Relaxed structures: Mg3AuAg2

In Mg3AuAg2, every Au atom was replaced by Li, Cd, Pt or Hg. Each began in the structure of Mg3AuAg2, and the atoms and the lattice relaxed within its symmetry.

Mg3AuAg2 (P4/mmm), relaxed in PBEsol (VASP):
{"group": "P4/mmm", "cell": {"a": 3.305, "c": 9.622}, "sites": [["Ag", "2h", 0.5, 0.5, 0.1675], ["Au", "1d", 0.5, 0.5, 0.5], ["Mg", "1a", 0, 0, 0], ["Mg", "2g", 0, 0, 0.3376]]}

Mg3AuAg2 (P4/mmm), relaxed in r2SCAN-L (VASP):
{"group": "P4/mmm", "cell": {"a": 3.335, "c": 9.693}, "sites": [["Ag", "2h", 0.5, 0.5, 0.1671], ["Au", "1d", 0.5, 0.5, 0.5], ["Mg", "1a", 0, 0, 0], ["Mg", "2g", 0, 0, 0.3381]]}

Mg3LiAg2 (P4/mmm), relaxed in PBEsol (VASP):
{"group": "P4/mmm", "cell": {"a": 3.352, "c": 9.693}, "sites": [["Ag", "2h", 0.5, 0.5, 0.1643], ["Li", "1d", 0.5, 0.5, 0.5], ["Mg", "1a", 0, 0, 0], ["Mg", "2g", 0, 0, 0.3252]]}

Mg3CdAg2 (P4/mmm), relaxed in PBEsol (VASP):
{"group": "P4/mmm", "cell": {"a": 3.267, "c": 10.442}, "sites": [["Ag", "2h", 0.5, 0.5, 0.1575], ["Cd", "1d", 0.5, 0.5, 0.5], ["Mg", "1a", 0, 0, 0], ["Mg", "2g", 0, 0, 0.315]]}

Mg3PtAg2 (P4/mmm), relaxed in PBEsol (VASP):
{"group": "P4/mmm", "cell": {"a": 3.204, "c": 9.87}, "sites": [["Ag", "2h", 0.5, 0.5, 0.174], ["Mg", "1a", 0, 0, 0], ["Mg", "2g", 0, 0, 0.3477], ["Pt", "1d", 0.5, 0.5, 0.5]]}

Mg3HgAg2 (P4/mmm), relaxed in PBEsol (VASP):
{"group": "P4/mmm", "cell": {"a": 3.323, "c": 10.034}, "sites": [["Ag", "2h", 0.5, 0.5, 0.1591], ["Hg", "1d", 0.5, 0.5, 0.5], ["Mg", "1a", 0, 0, 0], ["Mg", "2g", 0, 0, 0.3213]]}

Mg3HgAg2 (P4/mmm), relaxed in r2SCAN-L (VASP):
{"group": "P4/mmm", "cell": {"a": 3.358, "c": 10.094}, "sites": [["Ag", "2h", 0.5, 0.5, 0.1597], ["Hg", "1d", 0.5, 0.5, 0.5], ["Mg", "1a", 0, 0, 0], ["Mg", "2g", 0, 0, 0.3224]]}
